Relaxed structures: AgBiAsI

The amount of S in AgBiAsI was varied, by putting it in place of one As atom in cells of 28 and 16 atoms. In each cell the atoms and the lattice relaxed.

S substituting for As in AgBiAsI (R3m), 14.3% S, relaxed in PBE:
{"group": "R3", "cell": {"a": 11.234, "c": 22.259}, "sites": [["Ag", "3a", 0, 0, 0.5066], ["Ag", "9b", 0.0451, 0.8072, 0.1753], ["Ag", "9b", 0.141, 0.429, 0.5073], ["As", "9b", 0.0499, 0.8079, 0.9125], ["As", "9b", 0.1423, 0.4279, 0.2461], ["Bi", "3a", 0, 0, 0.9786], ["Bi", "9b", 0.0476, 0.81, 0.6471], ["Bi", "9b", 0.139, 0.4241, 0.9821], ["I", "3a", 0, 0, 0.7653], ["I", "9b", 0.0491, 0.8093, 0.431], ["I", "9b", 0.1412, 0.4337, 0.7631], ["S", "3a", 0, 0, 0.2558]]}

S substituting for As in AgBiAsI (R3m), 25% S, relaxed in PBE:
{"group": "R3m", "cell": {"a": 8.204, "c": 24.335}, "sites": [["Ag", "3a", 0, 0, 0.5233], ["Ag", "9b", 0.0791, 0.5396, 0.5004], ["As", "9b", 0.1851, 0.3702, 0.5842], ["Bi", "3a", 0, 0, 0.9948], ["Bi", "9b", 0.0291, 0.5145, 0.9712], ["I", "3a", 0, 0, 0.7275], ["I", "9b", 0.1686, 0.3373, 0.1165], ["S", "3a", 0, 0, 0.2376]]}
